Relaxed structures: ScIrGa2

Films of ScIrGa2 with (110) faces were cut to different thicknesses. Each has the bulk's composition, and bare surfaces. Indices refer to the conventional cell of the ordered crystal (Cmcm). The in-plane lattice was held at the bulk's, and all atoms relaxed.

ScIrGa2 (Cmcm), relaxed in PBEsol:
{"group": "Cmcm", "cell": {"a": 4.181, "b": 9.599, "c": 6.548}, "sites": [["Ga", "8f", 0, 0.3684, 0.5499], ["Ir", "4c", 0, 0.2029, 0.25], ["Sc", "4c", 0, 0.0837, 0.75]]}

ScIrGa2 (Cmcm), relaxed in r2SCAN+rVV10:
{"group": "Cmcm", "cell": {"a": 4.188, "b": 9.621, "c": 6.566}, "sites": [["Ga", "8f", 0, 0.3679, 0.5505], ["Ir", "4c", 0, 0.2032, 0.25], ["Sc", "4c", 0, 0.0833, 0.75]]}

The (110) surface of ScIrGa2 (Cmcm), 3.8 Å film, relaxed in r2SCAN:
8
Lattice="6.6201 0 0 0 5.2562 0 0 0 16.1917" pbc="T T F"
Sc 1.655 4.477 6.835
Ir 4.965 3.477 7.249
Ga 0.266 1.852 7.269
Ga 3.044 1.852 7.269
Ir 1.655 3.456 8.943
Ga 3.576 5.081 8.923
Ga 6.354 5.081 8.923
Sc 4.965 2.456 9.356

The (110) surface of ScIrGa2 (Cmcm), 3.8 Å film, relaxed in PBEsol:
8
Lattice="6.5484 0 0 0 5.2352 0 0 0 16.1917" pbc="T T F"
Sc 1.637 4.438 6.838
Ga 0.249 1.832 7.255
Ga 3.025 1.832 7.255
Ir 4.911 3.496 7.255
Ir 1.637 3.409 8.936
Ga 3.523 5.073 8.937
Ga 6.299 5.073 8.937
Sc 4.911 2.468 9.354

The (110) surface of ScIrGa2 (Cmcm), 3.8 Å film, relaxed in r2SCAN+rVV10:
8
Lattice="6.5685 0 0 0 5.2449 0 0 0 16.1917" pbc="T T F"
Sc 1.642 4.453 6.828
Ga 0.253 1.837 7.258
Ga 3.031 1.837 7.258
Ir 4.926 3.487 7.253
Ir 1.642 3.431 8.939
Ga 3.538 5.08 8.933
Ga 6.315 5.08 8.933
Sc 4.926 2.465 9.363

The (110) surface of ScIrGa2 (Cmcm), 7.7 Å film, relaxed in r2SCAN:
16
Lattice="6.6201 0 0 0 5.2562 0 0 0 20.0251" pbc="T T F"
Sc 1.655 4.356 6.826
Ir 4.965 3.263 7.228
Ga 0.354 1.815 7.392
Ga 2.956 1.815 7.392
Ga 3.657 4.915 8.664
Ga 6.273 4.915 8.664
Ir 1.655 3.344 9.207
Sc 4.965 2.449 9.601
Sc 1.655 0.904 10.424
Ir 4.965 0.009 10.819
Ga 0.347 3.694 11.361
Ga 2.963 3.694 11.361
Ga 3.664 1.538 12.633
Ga 6.266 1.538 12.633
Ir 1.655 0.09 12.797
Sc 4.965 4.253 13.199

The (110) surface of ScIrGa2 (Cmcm), 7.7 Å film, relaxed in PBEsol:
16
Lattice="6.5484 0 0 0 5.2352 0 0 0 20.0251" pbc="T T F"
Sc 1.637 4.336 6.824
Ir 4.911 3.287 7.236
Ga 0.34 1.804 7.38
Ga 2.934 1.804 7.38
Ga 3.606 4.917 8.68
Ga 6.217 4.917 8.68
Ir 1.637 3.325 9.187
Sc 4.911 2.437 9.588
Sc 1.637 0.903 10.437
Ir 4.911 0.015 10.838
Ga 0.332 3.659 11.345
Ga 2.943 3.659 11.345
Ga 3.614 1.536 12.645
Ga 6.209 1.536 12.645
Ir 1.637 0.053 12.789
Sc 4.911 4.239 13.201

The (110) surface of ScIrGa2 (Cmcm), 7.7 Å film, relaxed in r2SCAN+rVV10:
16
Lattice="6.5685 0 0 0 5.2449 0 0 0 20.0251" pbc="T T F"
Sc 1.642 4.346 6.811
Ir 4.926 3.281 7.227
Ga 0.345 1.808 7.384
Ga 2.939 1.808 7.384
Ga 3.624 4.918 8.673
Ga 6.229 4.918 8.673
Ir 1.642 3.335 9.195
Sc 4.926 2.442 9.594
Sc 1.642 0.904 10.431
Ir 4.926 0.011 10.83
Ga 0.339 3.673 11.352
Ga 2.945 3.673 11.352
Ga 3.629 1.538 12.642
Ga 6.224 1.538 12.642
Ir 1.642 0.065 12.798
Sc 4.926 4.245 13.214

The (110) surface of ScIrGa2 (Cmcm), 11.5 Å film, relaxed in r2SCAN:
24
Lattice="6.6201 0 0 0 5.2562 0 0 0 23.8586" pbc="T T F"
Sc 1.655 4.312 6.823
Ir 4.965 3.204 7.256
Ga 0.358 1.769 7.397
Ga 2.952 1.769 7.397
Ga 3.66 4.874 8.67
Ga 6.27 4.874 8.67
Ir 1.655 3.322 9.191
Sc 4.965 2.391 9.64
Sc 1.655 0.886 10.376
Ir 4.965 5.139 10.818
Ga 0.34 3.661 11.396
Ga 2.97 3.661 11.396
Ga 3.65 1.369 12.463
Ga 6.28 1.369 12.463
Ir 1.655 5.147 13.041
Sc 4.965 4.144 13.482
Sc 1.655 2.639 14.218
Ir 4.965 1.708 14.668
Ga 0.35 0.155 15.188
Ga 2.96 0.155 15.188
Ga 3.668 3.26 16.462
Ga 6.262 3.26 16.462
Ir 1.655 1.826 16.602
Sc 4.965 0.718 17.035

The (110) surface of ScIrGa2 (Cmcm), 11.5 Å film, relaxed in PBEsol:
24
Lattice="6.5484 0 0 0 5.2352 0 0 0 23.8586" pbc="T T F"
Sc 1.637 4.277 6.833
Ir 4.911 3.215 7.264
Ga 0.346 1.751 7.4
Ga 2.928 1.751 7.4
Ga 3.609 4.863 8.686
Ga 6.213 4.863 8.686
Ir 1.637 3.289 9.188
Sc 4.911 2.386 9.64
Sc 1.637 0.878 10.389
Ir 4.911 5.127 10.826
Ga 0.332 3.632 11.396
Ga 2.942 3.632 11.396
Ga 3.606 1.378 12.463
Ga 6.217 1.378 12.463
Ir 1.637 5.118 13.033
Sc 4.911 4.132 13.469
Sc 1.637 2.624 14.218
Ir 4.911 1.72 14.67
Ga 0.335 0.147 15.173
Ga 2.939 0.147 15.173
Ga 3.621 3.259 16.458
Ga 6.202 3.259 16.458
Ir 1.637 1.795 16.594
Sc 4.911 0.733 17.026

The (110) surface of ScIrGa2 (Cmcm), 11.5 Å film, relaxed in r2SCAN+rVV10:
24
Lattice="6.5685 0 0 0 5.2449 0 0 0 23.8586" pbc="T T F"
Sc 1.642 4.294 6.813
Ir 4.926 3.212 7.253
Ga 0.349 1.757 7.396
Ga 2.935 1.757 7.396
Ga 3.627 4.868 8.678
Ga 6.226 4.868 8.678
Ir 1.642 3.305 9.185
Sc 4.926 2.388 9.639
Sc 1.642 0.883 10.383
Ir 4.926 5.135 10.822
Ga 0.338 3.644 11.393
Ga 2.947 3.644 11.393
Ga 3.622 1.375 12.466
Ga 6.231 1.375 12.466
Ir 1.642 5.129 13.037
Sc 4.926 4.137 13.476
Sc 1.642 2.631 14.22
Ir 4.926 1.714 14.673
Ga 0.342 0.151 15.18
Ga 2.942 0.151 15.18
Ga 3.634 3.262 16.463
Ga 6.219 3.262 16.463
Ir 1.642 1.807 16.606
Sc 4.926 0.725 17.045
